Orthorhombic CsBaVO3 from first principles

The starting structure is that of KBaFeO3 (Cmce), with Fe replaced by V, and K replaced by Cs.

Method
VASP relaxed the atoms and the lattice in PBE+U, with PBE PAW potentials (O, V_pv, Cs_sv, Ba_sv_GW), a 520 eV cutoff, Gaussian smearing of 0.05 eV, U = 3.25 eV on V d and 4×4×2 k-points along the computed cell's own vectors. r2SCAN was run once at that geometry, with no U, from the same starting spins. The spins are collinear and spin–orbit coupling is left out, so no moment has an orbital part. An atom's moment is the part within a sphere round it, so the atoms' moments needn't add up to the cell's. In a test, such moments on V to Ni lay typically 0.2 to 0.4 μB from measured ordered moments. In a test, a search of spin orders like the one below ended with antiparallel spins for three in four known antiferromagnets, and with parallel ones for seven in eight ferromagnets.

Computing times, on virtual CPUs of a shared server
Method | k-points | Work | Runs | Total CPU time
PBE+U (VASP) | 4×4×2 | 1 cell of 24 atoms, relaxed | 6 | 7.5 h
r2SCAN (VASP) | 4×4×2 | 1 cell of 24 atoms, fixed geometry | 1 | 1.9 h
A total includes any relaxation, mostly from another method's geometry, and further runs for band edges, spin states, other properties or references, whose cells and meshes can differ.

The PBE+U formation energy is against the pure elements, each relaxed by the same method but with no U on V. It includes the fitted corrections of Wang et al. (2021) that the Materials Project uses: −0.687 eV for each O and −1.700 eV for each V. In a test on known compounds, such values lay typically 0.05 eV per atom from measured enthalpies, and over 0.18 in one case of ten. It doesn't show whether the crystal is stable against other compounds.

Structure
The crystal is orthorhombic (Cmce). Its 24-atom cell in fractional coordinates:
a, b, c = 6.763, 6.763, 13.262 Å; α, β, γ = 90°, 90°, 126.57°
O 0.4826 0.0174 0.25
O 0.0174 0.4826 0.75
O 0.5174 0.9826 0.75
O 0.9826 0.5174 0.25
O 0.9238 0.0762 0.3861
O 0.0762 0.9238 0.6139
O 0.5762 0.4238 0.8861
O 0.1848 0.8152 0.0468
O 0.6848 0.3152 0.4532
O 0.3152 0.6848 0.5468
O 0.8152 0.1848 0.9532
O 0.4238 0.5762 0.1139
V 0.7246 0.2754 0.837
V 0.2246 0.7754 0.663
V 0.2754 0.7246 0.163
V 0.7754 0.2246 0.337
Cs 0.9612 0.0388 0.1422
Cs 0.0388 0.9612 0.8578
Cs 0.5388 0.4612 0.6422
Cs 0.4612 0.5388 0.3578
Ba 0.1469 0.8531 0.4181
Ba 0.3531 0.6469 0.9181
Ba 0.6469 0.3531 0.0819
Ba 0.8531 0.1469 0.5819

Spin moments in μB, in the same order of atoms:
PBE+U: 0.00 0.00 0.00 0.00 −0.01 0.01 −0.01 0.01 −0.01 0.01 −0.01 0.01 1.81 −1.81 −1.81 1.81 0.00 0.00 0.00 0.00 0.00 0.00 0.00 0.00
r2SCAN: 0.00 0.00 0.00 0.00 0.00 0.00 0.00 0.00 0.00 0.00 0.00 0.00 1.70 −1.70 −1.70 1.70 0.00 0.00 0.00 0.00 0.00 0.00 0.00 0.00

Results
Property | Method and value
Net spin moment of the 24-atom cell | PBE+U gives 0.00 μB, r2SCAN gives 0.00 μB
Formation energy | PBE+U gives −2.437 eV/atom
Volume | PBE+U gives 20.30 Å³ per atom

In PBE+U the state given has antiparallel spins that cancel, and a gap at the computed k-points. Its spins started with sizes of 3 μB on V. The crystal was first relaxed from a start with parallel spins, and two other patterns of signs were then tried at that geometry. The lower lay 20 meV per atom of V below the first state, so it was relaxed in its turn and is the one given. The first had parallel spins, with a net moment of 8.00 μB for this cell. An order that wasn't tried may lie lower. The relaxation kept the symmetry of the atoms and their starting spins. Any distortions of under 0.02 Å were then averaged out.